Orthorhombic BiSbTe3 from first principles

This crystal was modelled from BiSbSe3 (Pnma) by replacing Se by Te.

Method
Structure relaxed by PBEsol in the program VASP. Also run on that structure: the hybrid HSE06@PBE (GPAW). Relaxed separately: the machine-learned potential MACE-MPA-0.

Computing times, on virtual CPUs of a shared server
Method | k-points | One run
PBEsol (VASP) | 2×6×2 | not given
r2SCAN+rVV10 (VASP) | 2×6×2 | not given
HSE06@PBE (GPAW) | 1×3×1 | 1.9 min on 6 CPUs
MACE-MPA-0 | n/a | 1.1 s on 1 CPU
One run is the wall time to compute the 20-atom cell from scratch, at fixed geometry with those k-points, plus any analysis of its bands, orbitals and charges, which differs between methods.

A machine-learned potential finds that this structure, once disturbed, distorts and gains at least 22 meV per atom. The HSE06@PBE k-mesh misses a band edge, which was reached by a step of 0.42 eV along the PBEsol bands. Spin-orbit coupling is left out of the properties listed below, though the crystal holds Bi and Te.

Structure
The crystal is orthorhombic, Pnma (No. 62), with a = 12.492 Å, b = 4.272 Å, c = 12.197 Å. Its sites are Te 4c (0.1332, 3/4, 0.4464), 4c (0.2159, 1/4, 0.1995), 4c (0.0607, 1/4, 0.8667); Sb 4c (0.1499, 3/4, 0.0439); Bi 4c (0.0051, 1/4, 0.3316). Bi has 7 Te at 3.01 to 3.63 Å; Sb has 7 Te at 2.85 to 3.65 Å.

Properties
Method | Band gap (eV) | Formation energy (eV/atom) | Volume per atom (Å³)
PBEsol | 0.26 | −0.124 | 32.54
HSE06@PBE | 0.64 | n/a | n/a
MACE-MPA-0 | n/a | −0.176 | 37.54

Experiment
A sample of this composition has been made, with a cell that fits R-3m (Kumar et al., 2025).

Stability
At 0 K, MACE-MPA-0 finds it unstable against strain.